Computed properties of K2LiF3 (C2/c)

K2LiF3 was modelled from KF (Fm-3m) by replacing 33.3% of the K by Li in an ordered pattern.

Our DFT code relaxed the cell in HSE06, with our DFT code's soft PAW datasets, plane waves to 420 eV, Gaussian smearing of 0.02 eV. A copy was also relaxed with r2SCAN (our DFT code) and the machine-learned potential PET-MAD-S 1.6.

Computing times, on virtual CPUs of a shared AMD EPYC server
Method | k-points | One run
HSE06 (our DFT code) | 4×5×5 | 72 s on 2 CPUs
HSE06 (VASP) | 3×3×3 | not given
r2SCAN (our DFT code) | 4×5×5 | 34 s on 1 CPU
mBJ (VASP) | 4×5×5 | not given
TASK (VASP) | 4×5×5 | not given
HSEsol (our DFT code) | 3×3×3 | 42 s on 1 CPU
HSE06+BSE (VASP) | 3×4×4 | not given
PET-MAD-S 1.6 | n/a | under 1 s on 1 CPU
One run is the wall time to compute the 12-atom cell from scratch, at fixed geometry with those k-points, plus any analysis of its bands, orbitals and charges, which differs between methods. Semilocal runs correct the energies, forces and stresses of HSE06 (VASP) and HSEsol (our DFT code) for a coarse k-mesh, and a single run's time leaves them out. The time of a method with +BSE in its name includes its semilocal bands and screening, but not the run whose gap it borrows.

A machine-learned potential finds that this structure, once disturbed, distorts and gains at least 48 meV per atom.

The crystal is monoclinic (C2/c). Its primitive cell in extended XYZ format, in Å:
12
Lattice="2.3555 4.76 2.3555 5.3317 -2.5175 -2.7018 2.7018 2.5175 -5.3317" pbc="T T T"
F 5.126 4.829 -2.908
F 4.815 2.612 -0.222
F 8.067 2.011 -2.963
F 5.319 2.749 -5.712
F 5.263 -0.069 -2.77
F 2.577 2.148 -2.459
K 8.017 0 -8.017
K 5.311 0 -5.311
K 5.211 2.38 -2.856
K 7.917 2.38 -5.562
Li 2.244 0 -2.244
Li 2.951 2.38 -0.595

At 0 K, PBEsol in our DFT code finds it unstable, with imaginary vibration at the zone centre (down to 97i cm⁻¹).

Band gap (eV): HSE06 gives 7.75, r2SCAN gives 6.61
Formation energy (eV/atom): HSE06 gives −2.769, r2SCAN gives −2.890, PET-MAD-S 1.6 gives −2.922
Volume per atom (Å³): HSE06 gives 16.32, r2SCAN gives 15.74, PET-MAD-S 1.6 gives 15.82
Bulk modulus (GPa): PET-MAD-S 1.6 gives 34

In HSE06 the gap is nearly direct in this ordered cell; the conduction edge is mainly K s and F s. mBJ in the program VASP disagrees on the band gap, giving 9.96 eV. TASK in the program VASP disagrees on the band gap, giving 9.81 eV. Excitons were added by the Bethe-Salpeter equation (HSE06+BSE, in VASP), on PBEsol bands moved rigidly to the gap of HSE06. A supercell's folded zone can make an indirect gap and its exciton count as direct. In tests, such excitons' binding energies lay up to 35% above those of published calculations. The ions are held still. In a polar crystal their screening weakens the real binding, at times severalfold if it is well under 1 eV. The equation's k-mesh and limited bands can put its refractive index 5% off, or 10% near the absorption edge. HSE06's gap is often 1 to 3 eV too narrow in a wide-gap crystal, and about 1 eV in a thin film, which puts the excitons too low by as much, and an index up to 15% too high. In HSE06+BSE, the lowest direct exciton's binding energy is 1.74 eV, the lowest bright exciton's energy is 6.04 eV and the mean refractive index at 589 nm is 1.47. The binding energy counts from the smallest direct gap, and that exciton is bright.